Cubic TiNiZnIn from first principles

The starting structure is a calculated one from the Open Quantum Materials Database.

r2SCAN: meta-GGA DFT (VASP), gave the structure
HSE06: hybrid DFT (VASP), at the r2SCAN geometry
PBEsol: plane-wave DFT (Quantum ESPRESSO), relaxed for itself
PET-OMat-S: machine-learned potential, relaxed for itself

Computing times, on virtual CPUs of a shared Intel Xeon server
Method | k-points | One run
r2SCAN (VASP) | 11×11×11 | not given
r2SCAN (GPAW) | 11×11×11 | 76 s on 8 CPUs
PBEsol (Quantum ESPRESSO) | 11×11×11 | not given
OFR2 (VASP) | 11×11×11 | not given
MVS (VASP) | 11×11×11 | not given
HSE06 (VASP) | 10×10×10 | not given
PET-OMat-S | n/a | under 1 s on 1 CPU
One run is the wall time to compute the 4-atom cell from scratch, at fixed geometry with those k-points, plus any analysis of its bands, orbitals and charges, which differs between methods. HSE06 (VASP) takes its exact exchange from every second k-point along each axis.

The properties listed below are for a state with no moment on Ni. The Fermi velocity is from interpolated bands, which at times puts it 10 to 20% too low. HSE06 tends to make a metal's bands too wide and its moments too large, so a GGA is often nearer to measurement. The density of states is a broadened average over interpolated bands, and can be 20% or more from the value at the Fermi level itself.

data_TiNiZnIn
_symmetry_space_group_name_H-M 'F-43m'
_symmetry_Int_Tables_number 216
_cell_length_a 6.222
_cell_length_b 6.222
_cell_length_c 6.222
_cell_angle_alpha 90
_cell_angle_beta 90
_cell_angle_gamma 90
loop_
_atom_site_label
_atom_site_fract_x
_atom_site_fract_y
_atom_site_fract_z
Ti1 0 0 0
Ni1 0.25 0.25 0.25
Zn1 0.25 0.25 0.75
In1 0 0 0.5

At 0 K, local-orbital WC in the program SIESTA finds no imaginary vibration at the zone centre.

Formation energy (eV/atom): r2SCAN gives −0.230, PBEsol gives −0.224, PET-OMat-S gives −0.190
Volume per atom (Å³): r2SCAN gives 15.06, PBEsol gives 14.73, PET-OMat-S gives 15.38
Bulk modulus (GPa): PET-OMat-S gives 117
Density of states at E_F (states/eV per atom): r2SCAN gives 0.50, HSE06 gives 0.38, PBEsol gives 0.53
Shear modulus (GPa): PET-OMat-S gives 34
Highest phonon at Γ (cm⁻¹): PET-OMat-S gives 209
Mean Fermi velocity (10⁵ m/s): r2SCAN gives 4.1, HSE06 gives 5.7, PBEsol gives 3.8

It has no band gap in r2SCAN, and the states at the Fermi level are mainly Ti d and Ni d. It has none in HSE06 either.